Computed properties of Mg4Hg4S5Se3 (R3m)

This crystal was modelled from Mg4Zn4S5Se3 (R3m; itself made from ZnS by substitution) by replacing Zn by Hg.

VASP relaxed the cell in PBEsol, with PBE PAW potentials (Mg, S, Se, Hg), a 500 eV cutoff, Gaussian smearing of 0.1 eV. A copy was also relaxed with the machine-learned potential PET-OMat-S.

Computing times, on virtual CPUs of a shared server
Method | k-points | One run
PBEsol (VASP) | 7×7×7 | 2.5 min on 16 CPUs
PET-OMat-S | n/a | under 1 s on 1 CPU
One run is the wall time to compute the 16-atom cell from scratch, at fixed geometry with those k-points, plus any analysis of its bands, orbitals and charges, which differs between methods.

The formation energy's elemental references include the S8 molecule.

The crystal is trigonal, R3m (No. 160, hexagonal axes), with a = 4.166 Å, c = 80.830 Å. Its sites are Mg 3a (0, 0, 0.5801), 3a (0, 0, 0.8751), 3a (0, 0, 0.7519), 3a (0, 0, 0.4991); S 3a (0, 0, 0.1577), 3a (0, 0, 0.9053), 3a (0, 0, 0.7823), 3a (0, 0, 0.3228), 3a (0, 0, 0.0315); Hg 3a (0, 0, 0.2915), 3a (0, 0, 0.9999), 3a (0, 0, 0.1261), 3a (0, 0, 0.3754); Se 3a (0, 0, 0.6120), 3a (0, 0, 0.5310), 3a (0, 0, 0.4083).

Method | Formation energy (eV/atom) | Volume per atom (Å³) | Bulk modulus (GPa)
PBEsol | −0.736 | 25.31 | n/a
PET-OMat-S | −0.726 | 26.40 | 48

It has no band gap in PBEsol.

At 0 K, PET-OMat-S finds no imaginary vibration in a supercell of 64 atoms.